Relaxed structures: WMo3Se6Te2

In WMo3Se6Te2, one Se atom in 12 (site 6 of 6) was replaced by P or Br. All runs used one cell of 24 atoms, in which the atoms and the lattice relaxed.

WMo3Se6Te2 (Cm), relaxed in r2SCAN+D3(BJ):
{"group": "Cm", "cell": {"a": 27.388, "b": 3.359, "c": 5.808, "beta": 101.4}, "sites": [["Mo", "2a", 0.1199, 0, 0.44], ["Mo", "2a", 0.1199, 0.5, 0.9495], ["Mo", "2a", 0.3801, 0.5, 0.5609], ["Se", "2a", 0.0583, 0.5, 0.2216], ["Se", "2a", 0.06, 0, 0.7217], ["Se", "2a", 0.1812, 0.5, 0.3361], ["Se", "2a", 0.3187, 0, 0.6641], ["Se", "2a", 0.4401, 0.5, 0.2781], ["Se", "2a", 0.4419, 0, 0.7784], ["Te", "2a", 0.1894, 0, 0.8414], ["Te", "2a", 0.3107, 0.5, 0.1591], ["W", "2a", 0.3802, 0, 0.0491]]}

WMo3Se6Te2 (Cm), relaxed in rVV10:
{"group": "Cm", "cell": {"a": 27.622, "b": 3.417, "c": 5.905, "beta": 101.33}, "sites": [["Mo", "2a", 0.1199, 0, 0.438], ["Mo", "2a", 0.3801, 0, 0.0515], ["Mo", "2a", 0.3802, 0.5, 0.561], ["Se", "2a", 0.0575, 0.5, 0.2209], ["Se", "2a", 0.0593, 0, 0.721], ["Se", "2a", 0.1819, 0.5, 0.3348], ["Se", "2a", 0.3183, 0, 0.6651], ["Se", "2a", 0.4406, 0.5, 0.2791], ["Se", "2a", 0.4424, 0, 0.7792], ["Te", "2a", 0.19, 0, 0.8394], ["Te", "2a", 0.3101, 0.5, 0.16], ["W", "2a", 0.1198, 0.5, 0.95]]}

P substituting for Se (site 6 of 6) in WMo3Se6Te2 (Cm), 1 in 12, relaxed in r2SCAN+D3(BJ):
24
Lattice="-1.2544 3.3674 5.6765 1.2537 3.3672 -5.6765 -12.36 -1.6824 -5.4834" pbc="T T T"
P -9.854 1.684 -8.904
Mo -8.894 1.684 -6.7
Se -10.705 0.005 -6.118
Se -10.705 3.363 -6.118
Se -3.63 1.68 -5.753
Se -7.495 3.379 -5.415
Mo -2.233 3.368 -4.485
W -9.521 -0.022 -3.89
W -9.521 3.391 -3.89
Se -11.279 1.684 -3.272
Te -4.466 0.001 -2.975
Te -4.473 3.366 -2.973
Te -7.916 1.685 -2.504
Te -7.877 5.052 -2.501
Se -1.084 3.368 -2.233
Mo -2.863 1.686 -1.59
Mo -2.864 5.049 -1.591
Mo -10.16 1.685 -1.003
Se -4.884 1.687 -0.077
Se -8.749 3.358 0.262
Se -1.669 1.674 0.641
Se -1.67 5.062 0.641
Mo -3.474 3.367 1.192
Se -2.344 3.368 3.453

P substituting for Se (site 6 of 6) in WMo3Se6Te2 (Cm), 1 in 12, relaxed in rVV10:
24
Lattice="-1.2833 3.4245 5.7678 1.2828 3.4244 -5.7679 -12.4928 -1.7113 -5.5379" pbc="T T T"
P -9.95 1.712 -9.017
Mo -8.978 1.713 -6.78
Se -10.824 0.005 -6.188
Se -10.824 3.42 -6.188
Se -3.674 1.709 -5.847
Se -7.555 3.436 -5.466
Mo -2.252 3.425 -4.556
W -9.621 -0.027 -3.919
W -9.622 3.453 -3.919
Se -11.412 1.713 -3.297
Te -4.527 0.001 -3.025
Te -4.535 3.423 -3.023
Te -7.988 1.713 -2.511
Te -7.943 5.138 -2.503
Se -1.085 3.425 -2.263
Mo -2.898 1.715 -1.613
Mo -2.899 5.135 -1.614
Mo -10.274 1.713 -0.986
Se -4.958 1.716 -0.08
Se -8.838 3.415 0.301
Se -1.683 1.702 0.657
Se -1.683 5.147 0.656
Mo -3.522 3.424 1.213
Se -2.374 3.425 3.514

Br substituting for Se (site 6 of 6) in WMo3Se6Te2 (Cm), 1 in 12, relaxed in r2SCAN+D3(BJ):
24
Lattice="-1.2379 3.3452 5.6789 1.2456 3.3684 -5.6909 -12.5423 -1.6828 -5.5555" pbc="T T T"
Br -10.155 1.711 -8.998
Mo -9.003 1.566 -6.613
Se -10.897 -0.043 -6.205
Se -10.77 3.357 -6.182
Se -3.728 1.69 -5.779
Se -7.556 3.348 -5.476
Mo -2.316 3.366 -4.513
W -9.553 0.05 -4.082
W -9.569 3.327 -3.979
Se -11.346 1.674 -3.315
Te -4.561 0.005 -2.989
Te -4.559 3.362 -2.999
Te -7.97 1.677 -2.57
Te -8.038 5.057 -2.561
Se -1.167 3.361 -2.254
Mo -2.948 1.682 -1.615
Mo -2.949 5.039 -1.619
Mo -10.211 1.727 -1.023
Se -4.966 1.677 -0.095
Se -8.694 3.326 0.237
Se -1.747 1.677 0.613
Se -1.741 5.031 0.606
Mo -3.562 3.356 1.171
Se -2.409 3.345 3.429

Br substituting for Se (site 6 of 6) in WMo3Se6Te2 (Cm), 1 in 12, relaxed in rVV10:
24
Lattice="-1.2634 3.4025 5.7715 1.271 3.423 -5.7819 -12.6536 -1.7118 -5.6139" pbc="T T T"
Br -10.254 1.736 -9.116
Mo -9.082 1.586 -6.686
Se -11.021 -0.043 -6.283
Se -10.882 3.412 -6.256
Se -3.765 1.717 -5.871
Se -7.605 3.403 -5.533
Mo -2.325 3.42 -4.582
W -9.639 0.053 -4.131
W -9.656 3.378 -4.017
Se -11.468 1.699 -3.338
Te -4.612 0.004 -3.036
Te -4.611 3.418 -3.046
Te -8.03 1.704 -2.575
Te -8.1 5.139 -2.573
Se -1.156 3.417 -2.284
Mo -2.97 1.709 -1.637
Mo -2.972 5.122 -1.64
Mo -10.314 1.765 -1
Se -5.027 1.705 -0.096
Se -8.756 3.385 0.275
Se -1.747 1.706 0.629
Se -1.741 5.115 0.623
Mo -3.597 3.413 1.194
Se -2.423 3.401 3.491
